Computed properties of Ca2VO3 (P-3m1)

The starting structure is a calculated one from the Open Quantum Materials Database.

How was it computed?
We optimised the atoms and lattice with plane-wave HSE06 in our DFT code, keeping the symmetry. We then ran RPA@r2SCAN (VASP) on the result. For comparison we relaxed it with r2SCAN (our DFT code).

Computing times, on virtual CPUs of a shared AMD EPYC server
Method | k-points | One run
HSE06 (our DFT code) | 9×9×4 | 29 s on 4 CPUs
r2SCAN (our DFT code) | 9×9×4 | 34 s on 1 CPU
r2SCAN+D3(BJ) (our DFT code) | 9×9×4 | 20 s on 1 CPU
mTASK (VASP) | 9×9×4 | not given
HSE12s (our DFT code) | 5×5×2 | 35 s on 1 CPU
RPA@r2SCAN (VASP) | n/a | not given
PBEsol+DMFT (w2dynamics) | 12×12×4 | not given
One run is the wall time to compute the 6-atom cell from scratch, at fixed geometry with those k-points, plus any analysis of its bands, orbitals and charges, which differs between methods. The RPA's time for a cell covers about twenty starts of its program, on the primitive cell and several k-meshes, which count as one run. DMFT's k-points and times are for primitive cells, which can have fewer atoms, and one run covers its bands and all the iterations of its loop.

The RPA's numerical error is about 5 meV per atom in a crystal with a clear gap and 15 in one without (40 in a magnetic metal), or at times three times that, so it doesn't resolve smaller differences. Bulk Ca2VO3 was computed with parallel spins. At its relaxed geometry under PBEsol, the lower of two antiparallel starts ends about 200 meV per magnetic atom lower, so the moment, gap and stability given are not the ground state's.

Where are the atoms?
The crystal is trigonal (P-3m1). Its primitive cell in extended XYZ format, in Å:
6
Lattice="3.303 0 0 -1.6515 2.8605 0 0 0 7.8328" pbc="T T T"
O 0 0 3.916
O 0 1.907 6.708
O 1.652 0.953 1.124
Ca 0 1.907 2.512
Ca 1.652 0.953 5.321
V 0 0 0

What does the calculation predict?
Band gap (eV): HSE06 gives 2.12, r2SCAN gives 0.66
Formation energy (eV/atom): HSE06 gives −2.797, r2SCAN gives −2.851, RPA@r2SCAN gives −2.775
Spin moment per atom (μB): HSE06 gives 0.50, r2SCAN gives 0.50
Volume per atom (Å³): HSE06 gives 12.33, r2SCAN gives 12.30

PBEsol in our DFT code disagrees on the band gap, giving 0.00 eV. The hybrid HSE12s in our DFT code disagrees on the band gap, giving 2.70 eV. Dynamical mean-field theory (PBEsol+DMFT in w2dynamics; U = 5.8 eV and J = 0.64 eV on V d; a static U of 8 eV on O p) describes the paramagnet at 600 K. Such results depend on U and J, and a gap is typically 0.6 eV off. The paramagnet is an insulator, whose states are 89% V d just below the gap and 69% just above. It has a gap of about 3.4 eV and unscreened d moments of up to 2.9 μB.

What is known of its stability?
At 0 K, the machine-learned potential MACE-MPA-0 finds no imaginary vibration in a supercell of 24 atoms.